Relaxed structures: BaPtSb

In BaPtSb, every Sb atom was replaced by Ge, Cd or Sn. Each began in the structure of BaPtSb, and the atoms and the lattice relaxed within its symmetry.

BaPtSb (P-6m2), relaxed in PBEsol (VASP):
{"group": "P-6m2", "cell": {"a": 4.537, "c": 4.84}, "sites": [["Ba", "1a", 0, 0, 0], ["Pt", "1d", "1/3", "2/3", 0.5], ["Sb", "1f", "2/3", "1/3", 0.5]]}

BaPtSb (P-6m2), relaxed in TPSS (VASP):
{"group": "P-6m2", "cell": {"a": 4.581, "c": 4.894}, "sites": [["Ba", "1a", 0, 0, 0], ["Pt", "1d", "1/3", "2/3", 0.5], ["Sb", "1f", "2/3", "1/3", 0.5]]}

BaPtGe (P-6m2), relaxed in PBEsol (VASP):
{"group": "P-6m2", "cell": {"a": 4.298, "c": 4.81}, "sites": [["Ba", "1a", 0, 0, 0], ["Ge", "1f", "2/3", "1/3", 0.5], ["Pt", "1d", "1/3", "2/3", 0.5]]}

BaPtGe (P-6m2), relaxed in PBE (Quantum ESPRESSO):
{"group": "P-6m2", "cell": {"a": 4.358, "c": 4.931}, "sites": [["Ba", "1a", 0, 0, 0], ["Ge", "1f", "2/3", "1/3", 0.5], ["Pt", "1d", "1/3", "2/3", 0.5]]}

BaPtGe (P-6m2), relaxed in TPSS (VASP):
{"group": "P-6m2", "cell": {"a": 4.351, "c": 4.848}, "sites": [["Ba", "1a", 0, 0, 0], ["Ge", "1f", "2/3", "1/3", 0.5], ["Pt", "1d", "1/3", "2/3", 0.5]]}

BaPtCd (P-6m2), relaxed in PBE (Quantum ESPRESSO):
{"group": "P-6m2", "cell": {"a": 4.76, "c": 4.517}, "sites": [["Ba", "1a", 0, 0, 0], ["Cd", "1f", "2/3", "1/3", 0.5], ["Pt", "1d", "1/3", "2/3", 0.5]]}

BaPtCd (P-6m2), relaxed in TPSS (VASP):
{"group": "P-6m2", "cell": {"a": 4.739, "c": 4.437}, "sites": [["Ba", "1a", 0, 0, 0], ["Cd", "1f", "2/3", "1/3", 0.5], ["Pt", "1d", "1/3", "2/3", 0.5]]}

BaPtSn (P-6m2), relaxed in PBEsol (VASP):
{"group": "P-6m2", "cell": {"a": 4.605, "c": 4.681}, "sites": [["Ba", "1a", 0, 0, 0], ["Pt", "1d", "1/3", "2/3", 0.5], ["Sn", "1f", "2/3", "1/3", 0.5]]}

BaPtSn (P-6m2), relaxed in PBE (Quantum ESPRESSO):
{"group": "P-6m2", "cell": {"a": 4.665, "c": 4.838}, "sites": [["Ba", "1a", 0, 0, 0], ["Pt", "1d", "1/3", "2/3", 0.5], ["Sn", "1f", "2/3", "1/3", 0.5]]}

BaPtSn (P-6m2), relaxed in TPSS (VASP):
{"group": "P-6m2", "cell": {"a": 4.648, "c": 4.74}, "sites": [["Ba", "1a", 0, 0, 0], ["Pt", "1d", "1/3", "2/3", 0.5], ["Sn", "1f", "2/3", "1/3", 0.5]]}

BaPtGe (P-6m2), held on the lattice of BaPtSb, relaxed in PBEsol (VASP):
{"group": "P-6m2", "cell": {"a": 4.537, "c": 4.84}, "sites": [["Ba", "1a", 0, 0, 0], ["Ge", "1f", "2/3", "1/3", 0.5], ["Pt", "1d", "1/3", "2/3", 0.5]]}

BaPtGe (P-6m2), held on the lattice of BaPtSb, relaxed in PBE (Quantum ESPRESSO):
{"group": "P-6m2", "cell": {"a": 4.606, "c": 4.943}, "sites": [["Ba", "1a", 0, 0, 0], ["Ge", "1f", "2/3", "1/3", 0.5], ["Pt", "1d", "1/3", "2/3", 0.5]]}

BaPtGe (P-6m2), held on the lattice of BaPtSb, relaxed in TPSS (VASP):
{"group": "P-6m2", "cell": {"a": 4.581, "c": 4.894}, "sites": [["Ba", "1a", 0, 0, 0], ["Ge", "1f", "2/3", "1/3", 0.5], ["Pt", "1d", "1/3", "2/3", 0.5]]}
